Hexagonal TaIrNi from first principles

The starting structure is a calculated one from the Alexandria database (agm002114195).

How was it computed?
Structure relaxed by r2SCAN in our DFT code. Relaxed separately: the hybrid HSE06 (our DFT code).

Computing times, on virtual CPUs of a shared AMD EPYC server
Method | k-points | One run
r2SCAN (our DFT code) | 10×10×7 | 41 s on 1 CPU
SCAN+rVV10 (VASP) | 10×10×7 | not given
LAK (VASP) | 10×10×7 | not given
HSE06 (our DFT code) | 8×8×6 | 47 s on 4 CPUs
HISS (our DFT code) | 8×8×6 | 50 s on 4 CPUs
PBEsol+DMFT (w2dynamics) | 14×14×10 | not given
One run is the wall time to compute the 6-atom cell from scratch, at fixed geometry with those k-points, plus any analysis of its bands, orbitals and charges, which differs between methods. DMFT's k-points and times are for primitive cells, which can have fewer atoms, and one run covers its bands and all the iterations of its loop.

The properties listed below are for a state with no moment on Ni. The plasma energy is the unscreened one, from the bands' slopes on the Fermi surface, which was sampled on a fine grid of its own, and not on the k-mesh. It is not the plasmon's energy, which is shifted by transitions between bands. Among metals that have been measured, Drude fits to optical data mostly come within 10% of such values for simple and noble metals. They are up to about 40% lower for transition metals and their compounds, and lower still for strongly correlated ones. The mean over directions is a root mean square. Spin-orbit coupling can matter with Ir and Ta: in tests on metals with 5d elements, it lowered the plasma energy by 5% typically and 17% at most. The resistivity is only the part that phonons cause in a perfect, ordered crystal, by the Boltzmann equation with harmonic phonons and no thermal expansion. In tests, half of 74 compounds measured 1.1 to 2 times r2SCAN's value, or 1.2 to 2.1 times PBEsol's, in part from their defects. A quarter measured more, carbides often several times as much, and a few about a third less than was computed. Spin-orbit coupling is left out, and can matter with Ir or Ta: in tests with Ta, W, Re, Ir and Pt, leaving it out put the resistivity 4 to 36% low. The mean over directions is the inverse of the mean conductivity, and is near a polycrystal's value. HSE06 tends to make a metal's bands too wide and its moments too large, so a GGA is often nearer to measurement.

Where are the atoms?
The crystal is hexagonal (P63/mmc). Its primitive cell in POSCAR format:
TaIrNi
1.0
4.2479 0 0
-2.124 3.6788 0
0 0 5.3555
Ni Ta Ir
2 2 2
Direct
0.3333 0.6667 0.75
0.6667 0.3333 0.25
0.3333 0.6667 0.25
0.6667 0.3333 0.75
0 0 0
0 0 0.5

What does the calculation predict?
Property | r2SCAN | HSE06
Formation energy (eV/atom) | −0.511 | −0.568
Volume per atom (Å³) | 13.95 | 13.85
Resistivity from phonons at 300 K (mean over directions), in μΩ cm | 24.2 | n/a
Drude plasma energy (mean over directions), in eV | 2.98 | n/a

It has no band gap in r2SCAN, and the states at the Fermi level are mainly Ir d and Ta d. It has none in HSE06 or HISS either. Dynamical mean-field theory (PBEsol+DMFT in w2dynamics; U = 8.5 eV and J = 0.93 eV on Ni d) describes the paramagnet at 600 K. Such results depend on U and J. The paramagnet is a Fermi liquid. It has a mass enhancement of 1.0 and no large unscreened d moment.

What is known of its stability?
At 0 K, r2SCAN finds no imaginary vibration in a supercell of 192 atoms.